Sr6RhGa2 (P-62m)

The starting structure is a calculated one from the Alexandria database (agm002275036).

r2SCAN: meta-GGA DFT (our DFT code), gave the structure
HSE06: hybrid DFT (our DFT code), at the r2SCAN geometry
PBEsol: plane-wave DFT (our DFT code), relaxed for itself
PET-OMAD-S: machine-learned potential, relaxed for itself

Computing times, on virtual CPUs of a shared AMD EPYC server
Method | k-points | One run
r2SCAN (our DFT code) | 4×4×8 | 71 s on 1 CPU
r2SCAN (VASP) | 4×4×8 | not given
PBEsol (our DFT code) | 4×4×8 | 57 s on 1 CPU
r2SCAN+SOC (our DFT code) | 4×4×8 | 2.3 min on 2 CPUs
HSE06 (our DFT code) | 4×4×8 | 1.9 min on 6 CPUs
PET-OMAD-S | n/a | under 1 s on 1 CPU
One run is the wall time to compute the 9-atom cell from scratch, at fixed geometry with those k-points, plus any analysis of its bands, orbitals and charges, which differs between methods.

HSE06 tends to make a metal's bands too wide and its moments too large, so a GGA is often nearer to measurement. The density of states is a broadened average over interpolated bands, and can be 20% or more from the value at the Fermi level itself.

{"space_group": "P-62m (No. 189)", "abc_angstrom": [8.927, 8.927, 4.453], "angles": [90, 90, 120], "sites": [["Ga", "2d", 0.3333, 0.6667, 0.5], ["Sr", "3f", 0, 0.5864, 0], ["Sr", "3g", 0, 0.2414, 0.5], ["Rh", "1a", 0, 0, 0]]}

At 0 K, PBEsol finds no imaginary vibration at the zone centre, though PET-OMAD-S finds it unstable, with imaginary vibration at the zone centre (down to 26i cm⁻¹).

Formation energy (eV/atom): r2SCAN gives −0.269, PBEsol gives −0.228, PET-OMAD-S gives −0.226
Volume per atom (Å³): r2SCAN gives 34.15, PBEsol gives 32.76, PET-OMAD-S gives 32.68
Bulk modulus (GPa): PBEsol gives 27, PET-OMAD-S gives 25
Density of states at E_F (states/eV per atom): r2SCAN gives 0.57, HSE06 gives 0.44, PBEsol gives 0.66
Shear modulus (GPa): PBEsol gives 13, PET-OMAD-S gives 11
Debye temperature from elasticity (K): PBEsol gives 177, PET-OMAD-S gives 169
Highest phonon at Γ (cm⁻¹): PBEsol gives 146, PET-OMAD-S gives 143

It has no band gap in r2SCAN. It has none in HSE06 either.